Relaxed structures: Cd2ZnCl6

A uniaxial stress strained Cd2ZnCl6 along [11-20]. Positive strain is tensile. The atoms and the rest of the lattice relaxed, so that the only stress is the imposed one.

Cd2ZnCl6 (P-3m1), +1.5% uniaxial strain along [11-20], relaxed in r2SCAN+D3(BJ) (VASP):
{"group": "C2/m", "cell": {"a": 6.409, "b": 3.781, "c": 17.45, "beta": 90.42}, "sites": [["Cd", "4i", 0.168, 0.5, 0.1702], ["Cl", "4i", 0.0047, 0, 0.2557], ["Cl", "4i", 0.1686, 0.5, 0.9151], ["Cl", "4i", 0.1688, 0.5, 0.4265], ["Zn", "2c", 0, 0, 0.5]]}

Cd2ZnCl6 (P-3m1), +1.5% uniaxial strain along [11-20], relaxed in PBE+D3(BJ) (Quantum ESPRESSO):
{"group": "C2/m", "cell": {"a": 6.446, "b": 3.804, "c": 17.584, "beta": 90.52}, "sites": [["Cd", "4i", 0.1677, 0.5, 0.17], ["Cl", "4i", 0.0046, 0, 0.2551], ["Cl", "4i", 0.169, 0.5, 0.4265], ["Cl", "4i", 0.1692, 0.5, 0.9151], ["Zn", "2c", 0, 0, 0.5]]}

Cd2ZnCl6 (P-3m1), +3% uniaxial strain along [11-20], relaxed in r2SCAN+D3(BJ) (VASP):
{"group": "C2/m", "cell": {"a": 6.367, "b": 3.837, "c": 17.39, "beta": 90.91}, "sites": [["Cd", "4i", 0.1689, 0.5, 0.1703], ["Cl", "4i", 0.009, 0, 0.2556], ["Cl", "4i", 0.1711, 0.5, 0.4265], ["Cl", "4i", 0.1711, 0.5, 0.9149], ["Zn", "2c", 0, 0, 0.5]]}

Cd2ZnCl6 (P-3m1), +3% uniaxial strain along [11-20], relaxed in PBE+D3(BJ) (Quantum ESPRESSO):
{"group": "C2/m", "cell": {"a": 6.403, "b": 3.86, "c": 17.536, "beta": 91.09}, "sites": [["Cd", "4i", 0.1684, 0.5, 0.1698], ["Cl", "4i", 0.0088, 0, 0.2548], ["Cl", "4i", 0.1715, 0.5, 0.4265], ["Cl", "4i", 0.172, 0.5, 0.9151], ["Zn", "2c", 0, 0, 0.5]]}

Cd2ZnCl6 (P-3m1), +4.5% uniaxial strain along [11-20], relaxed in r2SCAN+D3(BJ) (VASP):
{"group": "C2/m", "cell": {"a": 6.326, "b": 3.893, "c": 17.327, "beta": 91.46}, "sites": [["Cd", "4i", 0.1707, 0.5, 0.1702], ["Cl", "4i", 0.0143, 0, 0.2553], ["Cl", "4i", 0.1728, 0.5, 0.9148], ["Cl", "4i", 0.1735, 0.5, 0.4264], ["Zn", "2c", 0, 0, 0.5]]}

Cd2ZnCl6 (P-3m1), +4.5% uniaxial strain along [11-20], relaxed in PBE+D3(BJ) (Quantum ESPRESSO):
{"group": "C2/m", "cell": {"a": 6.36, "b": 3.916, "c": 17.464, "beta": 91.72}, "sites": [["Cd", "4i", 0.1698, 0.5, 0.17], ["Cl", "4i", 0.0139, 0, 0.2548], ["Cl", "4i", 0.1742, 0.5, 0.4263], ["Cl", "4i", 0.1743, 0.5, 0.9149], ["Zn", "2c", 0, 0, 0.5]]}

Cd2ZnCl6 (P-3m1), +4.5% uniaxial strain along [11-20], other dimensions held, relaxed in r2SCAN+D3(BJ) (VASP):
{"group": "C2/m", "cell": {"a": 6.453, "b": 3.893, "c": 17.504, "beta": 90.0}, "sites": [["Cd", "4i", 0.1691, 0.5, 0.83], ["Cl", "4i", 0.0052, 0, 0.7467], ["Cl", "4i", 0.167, 0.5, 0.0866], ["Cl", "4i", 0.1759, 0.5, 0.5721], ["Zn", "2c", 0, 0, 0.5]]}

Cd2ZnCl6 (P-3m1), +4.5% uniaxial strain along [11-20], other dimensions held, relaxed in PBE+D3(BJ) (Quantum ESPRESSO):
{"group": "C2/m", "cell": {"a": 6.491, "b": 3.916, "c": 17.637, "beta": 90.0}, "sites": [["Cd", "4i", 0.1683, 0.5, 0.8303], ["Cl", "4i", 0.004, 0, 0.7472], ["Cl", "4i", 0.1674, 0.5, 0.0867], ["Cl", "4i", 0.177, 0.5, 0.5722], ["Zn", "2c", 0, 0, 0.5]]}
